Magnetic moments of Ca3CuVO6 (C2/c)

The starting structure is that of Ca3CuRhO6 (C2/c), with Rh replaced by V.

Method
VASP relaxed the atoms and the lattice in PBE+U, with PBE PAW potentials (O, Ca_pv, V_pv, Cu), a 520 eV cutoff, Gaussian smearing of 0.05 eV, U = 3.25 eV on V d and 4×4×4 k-points along the computed cell's own vectors. r2SCAN was run once at that geometry, with no U, from the same starting spins. The spins are collinear and spin–orbit coupling is left out, so no moment has an orbital part. An atom's moment is the part within a sphere round it, so the atoms' moments needn't add up to the cell's. In a test, such moments on V to Ni lay typically 0.2 to 0.4 μB from measured ordered moments. In a test, a search of spin orders like the one below ended with antiparallel spins for three in four known antiferromagnets, and with parallel ones for seven in eight ferromagnets.

Computing times, on virtual CPUs of a shared server
Method | k-points | Work | Runs | Total CPU time
PBE+U (VASP) | 4×4×4 | 1 cell of 22 atoms, relaxed | 4 | 6.1 h
r2SCAN (VASP) | 4×4×4 | 1 cell of 22 atoms, fixed geometry | 1 | 76 min
A total includes any relaxation, mostly from another method's geometry, and further runs for band edges, spin states, other properties or references, whose cells and meshes can differ.

The PBE+U formation energy is against the pure elements, each relaxed by the same method but with no U on V. It includes the fitted corrections of Wang et al. (2021) that the Materials Project uses: −0.687 eV for each O and −1.700 eV for each V. In a test on known compounds, such values lay typically 0.05 eV per atom from measured enthalpies, and over 0.18 in one case of ten. It doesn't show whether the crystal is stable against other compounds.

Structure
The crystal is monoclinic (C2/c). Its 22-atom cell in extended XYZ format, in Å:
22
Lattice="4.4906 -4.6431 -0.0839 4.4906 4.6431 -0.0839 -0.1584 0 6.5152" pbc="T T T"
O 1.166 -0.686 6.092
O 6.349 1.731 4.496
O 1.245 0.686 2.835
O 7.578 -0.686 3.512
O 3.921 1.443 2.873
O 3.842 -1.443 6.131
O 6.428 -1.731 1.239
O 7.657 0.686 0.255
O 2.474 -1.731 1.851
O 4.981 1.443 0.216
O 4.902 -1.443 3.474
O 2.395 1.731 5.109
Ca 2.75 -0.726 3.955
Ca 2.829 0.726 0.698
Ca 4.372 -3.731 4.802
Ca 6.073 0.726 2.392
Ca 4.451 3.731 1.545
Ca 5.994 -0.726 5.65
V 2.245 -2.322 -0.042
V 2.166 2.322 3.216
Cu 4.451 -1.75 1.545
Cu 4.372 1.75 4.802

Spin moments in μB, in the same order of atoms:
PBE+U: −0.02 0.10 −0.02 −0.02 0.10 0.10 0.10 −0.02 0.10 0.10 0.10 0.10 0.00 0.00 0.01 0.00 0.01 0.00 0.98 0.98 0.54 0.54
r2SCAN: −0.03 0.10 −0.03 −0.03 0.11 0.11 0.10 −0.03 0.10 0.11 0.11 0.10 0.00 0.00 0.01 0.00 0.01 0.00 0.95 0.95 0.59 0.59

Results
Property | Method and value
Net spin moment of the 22-atom cell | PBE+U gives 4.00 μB, r2SCAN gives 4.00 μB
Formation energy | PBE+U gives −2.699 eV/atom
Volume | PBE+U gives 12.34 Å³ per atom

In PBE+U the state given has parallel spins, and a gap at the computed k-points. Its spins started with sizes of 3 μB on V and 1 μB on Cu. The crystal was first relaxed from a start with parallel spins, and two other patterns of signs were then tried at that geometry. The first state is the one given. The nearest other had antiparallel spins that don't cancel, with a net moment of 2.00 μB for this cell, and lay 3 meV per atom of Cu or V above it. So small a difference leaves the true order open. The relaxation kept the symmetry of the atoms and their starting spins. Any distortions of under 0.02 Å were then averaged out.